Relaxed structures: Si4GeC3

One point defect at a time was put into Si4GeC3: Si vacancy; Si-on-Ge antisite. The perfect cell has 32 atoms. Its lattice was held, and the atoms relaxed.

A neutral Si vacancy in Si4GeC3 (P-43m), 32-atom cell, relaxed in PBEsol (VASP):
{"group": "R3m", "cell": {"a": 13.164, "c": 8.061}, "sites": [["C", "9b", 0.0852, 0.1703, 0.9294], ["C", "9b", 0.162, 0.081, 0.5877], ["C", "18c", 0.0023, 0.2472, 0.2561], ["Ge", "3a", 0, 0, 0.0336], ["Ge", "9b", 0.167, 0.334, 0.591], ["Si", "9b", 0.0748, 0.1497, 0.6864], ["Si", "9b", 0.1674, 0.3349, 0.3131], ["Si", "9b", 0.1769, 0.0885, 0.3456], ["Si", "18c", 0.0193, 0.2612, 0.0156]]}

A neutral Si-on-Ge antisite in Si4GeC3 (P-43m), 32-atom cell, relaxed in PBEsol (VASP):
{"group": "I-43m", "cell": {"a": 9.308}, "sites": [["C", "24g", 0.0002, 0.2498, 0.2498], ["Ge", "6b", 0, 0, 0.5], ["Si", "2a", 0, 0, 0], ["Si", "8c", 0.1354, 0.1354, 0.8646], ["Si", "24g", 0.1364, 0.3634, 0.6366]]}
